Relaxed structures: Au3Ag2Cu2Al2

Hydrostatic pressure was applied to Au3Ag2Cu2Al2. The atoms and the lattice relaxed at each pressure.

Au3Ag2Cu2Al2 (P3m1), at 1.5 GPa, relaxed in PBEsol (VASP):
{"group": "P3m1", "cell": {"a": 4.369, "c": 8.184}, "sites": [["Ag", "1a", 0, 0, 0.3426], ["Ag", "1c", "2/3", "1/3", 0.4568], ["Al", "1b", "1/3", "2/3", 0.566], ["Al", "1c", "2/3", "1/3", 0.1086], ["Au", "1a", 0, 0, 0.9916], ["Au", "1b", "1/3", "2/3", 0.2059], ["Au", "1c", "2/3", "1/3", 0.7884], ["Cu", "1a", 0, 0, 0.6651], ["Cu", "1b", "1/3", "2/3", 0.875]]}

Au3Ag2Cu2Al2 (P3m1), at 3 GPa, relaxed in PBEsol (VASP):
{"group": "P3m1", "cell": {"a": 4.357, "c": 8.151}, "sites": [["Ag", "1a", 0, 0, 0.3427], ["Ag", "1c", "2/3", "1/3", 0.4563], ["Al", "1b", "1/3", "2/3", 0.566], ["Al", "1c", "2/3", "1/3", 0.1086], ["Au", "1a", 0, 0, 0.9918], ["Au", "1b", "1/3", "2/3", 0.2064], ["Au", "1c", "2/3", "1/3", 0.788], ["Cu", "1a", 0, 0, 0.665], ["Cu", "1b", "1/3", "2/3", 0.8752]]}

Au3Ag2Cu2Al2 (P3m1), at 4.5 GPa, relaxed in PBEsol (VASP):
{"group": "P3m1", "cell": {"a": 4.345, "c": 8.121}, "sites": [["Ag", "1a", 0, 0, 0.3428], ["Ag", "1c", "2/3", "1/3", 0.4557], ["Al", "1b", "1/3", "2/3", 0.5661], ["Al", "1c", "2/3", "1/3", 0.1087], ["Au", "1a", 0, 0, 0.9919], ["Au", "1b", "1/3", "2/3", 0.2069], ["Au", "1c", "2/3", "1/3", 0.7876], ["Cu", "1a", 0, 0, 0.665], ["Cu", "1b", "1/3", "2/3", 0.8754]]}

Au3Ag2Cu2Al2 (P3m1), at 6 GPa, relaxed in PBEsol (VASP):
{"group": "P3m1", "cell": {"a": 4.333, "c": 8.092}, "sites": [["Ag", "1a", 0, 0, 0.3428], ["Ag", "1c", "2/3", "1/3", 0.4553], ["Al", "1b", "1/3", "2/3", 0.5661], ["Al", "1c", "2/3", "1/3", 0.1087], ["Au", "1a", 0, 0, 0.992], ["Au", "1b", "1/3", "2/3", 0.2072], ["Au", "1c", "2/3", "1/3", 0.7873], ["Cu", "1a", 0, 0, 0.6649], ["Cu", "1b", "1/3", "2/3", 0.8756]]}
